Relaxed structures: MgZn2S3

One point defect at a time was put into MgZn2S3: Zn vacancy; O interstitial. The perfect cell has 48 atoms. Its lattice was held, and the atoms relaxed.

MgZn2S3 (Cmc21), relaxed in r2SCAN:
{"group": "Cmc2_1", "cell": {"a": 11.643, "b": 6.722, "c": 6.317}, "sites": [["Mg", "4a", 0, 0.1704, 0.4996], ["S", "4a", 0, 0.1779, 0.8871], ["S", "8b", 0.1726, 0.3394, 0.3718], ["Zn", "8b", 0.1686, 0.335, 0.001]]}

MgZn2S3 (Cmc21), relaxed in r2SCAN+D4:
{"group": "Cmc2_1", "cell": {"a": 11.6, "b": 6.698, "c": 6.295}, "sites": [["Mg", "4a", 0, 0.1704, 0.4995], ["S", "4a", 0, 0.1778, 0.8869], ["S", "8b", 0.1726, 0.3394, 0.3718], ["Zn", "8b", 0.1685, 0.3349, 0.0011]]}

A neutral Zn vacancy in MgZn2S3 (Cmc21), 48-atom cell, spin-polarized, relaxed in r2SCAN:
47
Lattice="0 6.722 6.3174 0 -6.722 6.3174 11.6428 0 0" pbc="T T T"
Mg 11.61 -1.125 3.14
Zn 1.97 2.261 3.142
Zn 3.867 -1.122 3.152
Mg 5.835 2.172 3.156
Zn 9.667 2.221 3.163
S 5.804 -2.142 3.832
S 0.01 1.21 3.87
S 1.987 -2.279 3.964
S 9.65 -2.285 3.983
S 3.8 1.076 3.964
S 7.853 1.074 3.994
Zn 3.868 -5.608 6.304
Zn 7.782 -5.633 6.34
Mg 11.637 -5.568 6.319
Zn 1.963 -2.247 6.309
Mg 5.838 -2.199 6.259
Zn 9.676 -2.246 6.288
Zn 3.861 1.105 6.305
Zn 7.796 1.099 6.302
Mg 0.004 1.15 6.321
Zn 1.966 4.473 6.301
Zn 9.654 4.48 6.341
Mg 5.833 4.505 6.364
S 5.825 -4.54 7.019
S -0.001 -1.192 7.033
S 5.827 2.145 7.03
S 0 5.527 7.011
S 2.011 -4.438 7.118
S 9.629 -4.43 7.137
S 3.819 -1.086 7.121
S 7.839 -1.081 7.147
S 2.016 2.285 7.126
S 9.636 2.28 7.141
S 7.839 5.647 7.131
S 3.801 5.65 7.122
Mg 11.629 -1.152 9.482
Zn 3.874 -1.116 9.465
Zn 7.764 -1.124 9.484
Mg 5.836 2.248 9.483
Zn 1.966 2.251 9.469
Zn 9.666 2.279 9.488
S 5.817 -2.191 10.211
S 11.639 1.198 10.185
S 2.01 -2.273 10.276
S 9.615 -2.298 10.304
S 3.819 1.08 10.277
S 7.834 1.066 10.301

A neutral Zn vacancy in MgZn2S3 (Cmc21), 48-atom cell, spin-polarized, relaxed in PBEsol (doubtful):
47
Lattice="0 6.6928 6.2826 0 -6.6928 6.2826 11.5899 0 0" pbc="T T T"
Zn 3.862 -1.128 3.145
Mg 11.511 -1.145 3.14
Zn 1.964 2.245 3.126
Mg 5.849 2.144 3.157
Zn 9.589 2.205 3.156
S 5.82 -2.109 3.785
S 0.002 1.21 3.831
S 1.98 -2.267 3.941
S 9.506 -2.26 3.942
S 7.837 0.975 3.943
S 3.783 1.064 3.944
Mg 5.815 -2.188 6.205
Zn 9.625 -2.241 6.225
Zn 7.764 1.106 6.229
Zn 3.856 -5.584 6.276
Zn 7.752 -5.639 6.298
Mg 11.578 -5.542 6.295
Zn 1.955 -2.234 6.27
Zn 3.848 1.105 6.27
Mg 11.586 1.155 6.284
Zn 1.961 4.453 6.27
Zn 9.575 4.488 6.304
Mg 5.854 4.521 6.351
S 5.808 -4.53 6.972
S 11.581 -1.198 6.979
S 5.808 2.136 6.976
S 11.586 5.487 6.966
S 2.014 -4.411 7.082
S 9.565 -4.399 7.1
S 3.797 -1.075 7.085
S 7.815 -1.06 7.104
S 2.017 2.278 7.092
S 9.572 2.29 7.101
S 3.782 5.629 7.091
S 7.829 5.651 7.191
Mg 11.575 -1.152 9.432
Zn 3.864 -1.115 9.416
Zn 7.733 -1.12 9.424
Zn 1.959 2.245 9.423
Mg 5.812 2.247 9.44
Zn 9.623 2.285 9.44
S 11.584 1.203 10.121
S 2.013 -2.272 10.224
S 9.56 -2.295 10.248
S 5.799 -2.175 10.152
S 3.794 1.067 10.227
S 7.813 1.053 10.242

A neutral Zn vacancy in MgZn2S3 (Cmc21), 48-atom cell, spin-polarized, relaxed in r2SCAN+D4:
47
Lattice="0 6.6976 6.2952 0 -6.6976 6.2952 11.6001 0 0" pbc="T T T"
Zn 3.859 -1.119 3.142
Mg 11.56 -1.123 3.131
Mg 5.819 2.162 3.147
Zn 1.963 2.252 3.129
Zn 9.63 2.209 3.15
S 5.801 -2.125 3.811
S 1.978 -2.268 3.949
S 3.788 1.072 3.95
S 0.011 1.204 3.857
S 9.591 -2.266 3.959
S 7.826 1.045 3.968
Mg 5.817 -2.19 6.229
Zn 3.856 -5.586 6.281
Zn 7.753 -5.615 6.321
Mg 11.594 -5.548 6.296
Zn 1.955 -2.237 6.285
Zn 9.637 -2.236 6.258
Mg 0.003 1.146 6.299
Zn 3.847 1.101 6.283
Zn 7.766 1.09 6.272
Zn 1.959 4.456 6.277
Zn 9.614 4.466 6.324
Mg 5.818 4.493 6.351
S 5.804 -4.519 6.996
S 11.596 -1.189 7.008
S 5.808 2.137 7.004
S 0 5.507 6.987
S 2.004 -4.422 7.091
S 9.594 -4.412 7.109
S 3.808 -1.083 7.095
S 7.808 -1.078 7.123
S 2.008 2.276 7.101
S 9.597 2.27 7.114
S 3.788 5.63 7.096
S 7.812 5.631 7.134
Zn 3.864 -1.113 9.432
Mg 11.583 -1.148 9.449
Zn 1.959 2.244 9.436
Zn 7.735 -1.121 9.452
Mg 5.819 2.245 9.451
Zn 9.627 2.274 9.455
S 11.593 1.196 10.148
S 2.002 -2.263 10.238
S 5.798 -2.185 10.182
S 3.808 1.078 10.239
S 9.578 -2.294 10.271
S 7.805 1.06 10.268

A neutral O interstitial in MgZn2S3 (Cmc21), 48-atom cell, relaxed in r2SCAN:
49
Lattice="0 6.722 6.3174 0 -6.722 6.3174 11.6428 0 0" pbc="T T T"
Zn 3.849 -1.169 3.128
Zn 7.793 -1.169 3.128
Zn 1.937 2.218 3.124
Zn 9.704 2.218 3.124
Mg -0.001 -1.191 3.161
Mg 5.821 2.193 3.256
S 3.76 1.017 3.913
S 7.881 1.017 3.913
S -0.001 1.152 3.877
S 2.004 -2.338 3.961
S 9.637 -2.338 3.961
S 5.821 -2.055 4.017
Zn 3.702 0.923 6.237
Zn 7.94 0.923 6.237
Mg -0.001 -5.671 6.296
Zn 3.871 -5.646 6.318
Zn 7.771 -5.646 6.318
Zn 1.934 -2.341 6.299
Zn 9.708 -2.341 6.299
Mg -0.001 1.105 6.324
Zn 1.966 4.415 6.301
Zn 9.676 4.415 6.301
Mg 5.821 -2.245 6.432
Mg 5.821 4.444 6.437
S 5.821 1.865 6.529
S -0.001 -1.244 7.015
S -0.001 5.447 7.035
S 5.821 -4.601 7.091
S 1.985 -4.515 7.108
S 9.656 -4.515 7.108
S 2.021 2.227 7.131
S 9.621 2.227 7.131
S 3.791 5.609 7.116
S 7.851 5.609 7.116
S 3.755 -1.186 7.171
S 7.887 -1.186 7.171
O 5.821 2.965 7.783
Mg -0.001 -1.2 9.461
Zn 3.866 -1.141 9.513
Zn 7.776 -1.141 9.513
Zn 1.97 2.196 9.478
Zn 9.672 2.196 9.478
Mg 5.821 2.35 9.619
S 5.821 -2.175 10.25
S -0.001 1.136 10.171
S 2.004 -2.326 10.285
S 9.638 -2.326 10.285
S 3.841 1.065 10.283
S 7.801 1.065 10.283

A neutral O interstitial in MgZn2S3 (Cmc21), 48-atom cell, relaxed in PBEsol:
49
Lattice="0 6.6928 6.2826 0 -6.6928 6.2826 11.5899 0 0" pbc="T T T"
Zn 3.828 -1.166 3.109
Zn 7.761 -1.166 3.109
Zn 1.93 2.209 3.107
Zn 9.659 2.209 3.107
Mg -0.001 -1.187 3.15
Mg 5.794 2.184 3.264
S -0.001 1.158 3.849
S 2.004 -2.334 3.943
S 9.585 -2.334 3.943
S 3.732 1.003 3.894
S 7.857 1.003 3.894
S 5.794 -2.038 3.984
Zn 3.684 0.91 6.204
Zn 7.904 0.91 6.204
Mg -0.001 -5.65 6.263
Zn 3.854 -5.616 6.286
Zn 7.735 -5.616 6.286
Zn 1.925 -2.333 6.264
Zn 9.664 -2.333 6.264
Mg -0.001 1.107 6.295
Zn 1.959 4.392 6.267
Zn 9.63 4.392 6.267
Mg 5.794 -2.236 6.402
Mg 5.794 4.452 6.399
S 5.794 1.853 6.453
S -0.001 -1.245 6.965
S -0.001 5.408 6.99
S 5.794 -4.591 7.059
S 1.982 -4.491 7.072
S 9.607 -4.491 7.072
S 3.728 -1.182 7.138
S 7.861 -1.182 7.138
S 2.025 2.221 7.098
S 9.564 2.221 7.098
S 3.759 5.596 7.078
S 7.83 5.596 7.078
O 5.794 2.95 7.715
Mg -0.001 -1.2 9.41
Zn 1.963 2.186 9.428
Zn 9.626 2.186 9.428
Zn 3.844 -1.132 9.462
Zn 7.745 -1.132 9.462
Mg 5.794 2.336 9.558
S -0.001 1.138 10.104
S 2.004 -2.322 10.232
S 9.584 -2.322 10.232
S 5.794 -2.147 10.187
S 3.816 1.056 10.233
S 7.773 1.056 10.233

A neutral O interstitial in MgZn2S3 (Cmc21), 48-atom cell, relaxed in r2SCAN+D4:
49
Lattice="0 6.6976 6.2952 0 -6.6976 6.2952 11.6001 0 0" pbc="T T T"
Zn 3.836 -1.167 3.115
Zn 7.763 -1.167 3.115
Zn 1.93 2.21 3.112
Zn 9.669 2.21 3.112
Mg -0.001 -1.185 3.151
Mg 5.799 2.184 3.246
S 1.997 -2.329 3.946
S 9.602 -2.329 3.946
S 3.747 1.013 3.898
S 7.852 1.013 3.898
S -0.001 1.147 3.865
S 5.799 -2.046 4.008
Zn 3.687 0.919 6.214
Zn 7.912 0.919 6.214
Mg -0.001 -5.652 6.273
Zn 3.857 -5.625 6.295
Zn 7.742 -5.625 6.295
Zn 1.926 -2.333 6.275
Zn 9.673 -2.333 6.275
Mg -0.001 1.102 6.303
Zn 1.959 4.4 6.278
Zn 9.64 4.4 6.278
Mg 5.799 -2.236 6.415
Mg 5.799 4.426 6.411
S 5.799 1.858 6.507
S -0.001 -1.237 6.99
S -0.001 5.427 7.011
S 5.799 -4.584 7.068
S 1.977 -4.499 7.082
S 9.622 -4.499 7.082
S 3.74 -1.183 7.147
S 7.859 -1.183 7.147
S 2.014 2.219 7.106
S 9.585 2.219 7.106
S 3.779 5.589 7.089
S 7.82 5.589 7.089
O 5.799 2.957 7.761
Mg -0.001 -1.196 9.426
Zn 1.962 2.188 9.444
Zn 9.637 2.188 9.444
Zn 3.851 -1.137 9.479
Zn 7.748 -1.137 9.479
Mg 5.799 2.342 9.591
S -0.001 1.131 10.135
S 1.996 -2.317 10.248
S 9.603 -2.317 10.248
S 5.799 -2.167 10.213
S 3.827 1.061 10.246
S 7.772 1.061 10.246
